Relaxed structures: PbMgSSe

In PbMgSSe, every Mg atom was replaced by Be, Cd or Hg. Each began in the structure of PbMgSSe, and the atoms and the lattice relaxed within its symmetry.

PbCdSSe (Pmm2), held on the lattice of PbMgSSe, relaxed in PBE (VASP):
{"group": "Pmm2", "cell": {"a": 4.226, "b": 5.655, "c": 4.438}, "sites": [["Cd", "1a", 0, 0, 0.143], ["Pb", "1d", 0.5, 0.5, 0.7583], ["S", "1c", 0.5, 0, 0.8105], ["Se", "1b", 0, 0.5, 0.2883]]}
